AlInB10As12 (Cm)

This crystal was modelled from AlB5N6 (Pm; itself made from BN by substitution) by replacing N by As, then replacing 50% of the Al by In in an ordered pattern.

We optimised the atoms and lattice with plane-wave PBEsol in VASP, keeping the symmetry. We then ran the hybrid HSE03 (VASP) on the result. For comparison we relaxed it with the machine-learned potential PET-OMat-S.

Computing times, on virtual CPUs of a shared server
Method | k-points | One run
PBEsol (VASP) | 4×4×4 | 3.3 min on 4 CPUs
r2SCAN (VASP) | 4×4×4 | 3.3 min on 12 CPUs
HSE03 (VASP) | 2×2×2 | 5.5 min on 12 CPUs
PET-OMat-S | n/a | under 1 s on 1 CPU
One run is the wall time to compute the 24-atom cell from scratch, at fixed geometry with those k-points, plus any analysis of its bands, orbitals and charges, which differs between methods.

The crystal is monoclinic, Cm (No. 8), with a = 12.255 Å, b = 6.958 Å, c = 10.562 Å, β = 125.0°. Its sites are B 4b (0.2575, 0.250, 0.9689), 2a (0.0239, 0, 0.9872), 2a (0.5254, 0, 0.9893), 4b (0.2686, 0.250, 0.3139), 4b (0.2847, 0.248, 0.6710), 2a (0.0189, 0, 0.6526), 2a (0.5184, 0, 0.6542); As 4b (0.3631, 0.259, 0.2067), 2a (0.6578, 0, 0.2273), 2a (0.1538, 0, 0.2287), 4b (0.3954, 0.250, 0.5657), 2a (0.6706, 0, 0.6160), 2a (0.1619, 0, 0.5990), 4b (0.4030, 0.248, 0.9125), 2a (0.1367, 0, 0.8921), 2a (0.6351, 0, 0.8920); In 2a (0.5260, 0, 0.3322); Al 2a (0.0214, 0, 0.3225).

Band gap (eV): PBEsol gives 0.12, HSE03 gives 0.66
Formation energy (eV/atom): PBEsol gives 0.109, PET-OMat-S gives 0.114
Volume per atom (Å³): PBEsol gives 15.38, PET-OMat-S gives 15.82
Bulk modulus (GPa): PET-OMat-S gives 105

The tight-binding model GFN1-xTB has no result, as it failed a test of convergence.

At 0 K, PET-OMat-S finds no imaginary vibration at the zone centre. In PBEsol it is unstable against its elements.